Relaxed structures: YNbO4

In YNbO4, every Y atom was replaced by Ti, La or Lu. Each began in the structure of YNbO4, and the atoms and the lattice relaxed within its symmetry.

LaNbO4 (P21), relaxed in PBEsol:
{"group": "P2_1", "cell": {"a": 5.226, "b": 5.384, "c": 5.518, "beta": 90.59}, "sites": [["La", "2a", 0.2523, 0.9375, 0.0198], ["Nb", "2a", 0.306, 0.42, 0.4715], ["O", "2a", 0.0064, 0.8881, 0.3856], ["O", "2a", 0.1604, 0.399, 0.1425], ["O", "2a", 0.447, 0.6706, 0.7087], ["O", "2a", 0.4694, 0.1848, 0.7146]]}

TiNbO4 (P21), held on the lattice of YNbO4, relaxed in PBEsol:
{"group": "P2_1", "cell": {"a": 5.163, "b": 5.178, "c": 5.336, "beta": 98.06}, "sites": [["Nb", "2a", 0.3114, 0.4449, 0.4638], ["O", "2a", 0.0383, 0.1814, 0.5972], ["O", "2a", 0.0892, 0.3257, 0.111], ["O", "2a", 0.4177, 0.7487, 0.706], ["O", "2a", 0.4777, 0.7303, 0.2468], ["Ti", "2a", 0.2171, 0.069, 0.896]]}
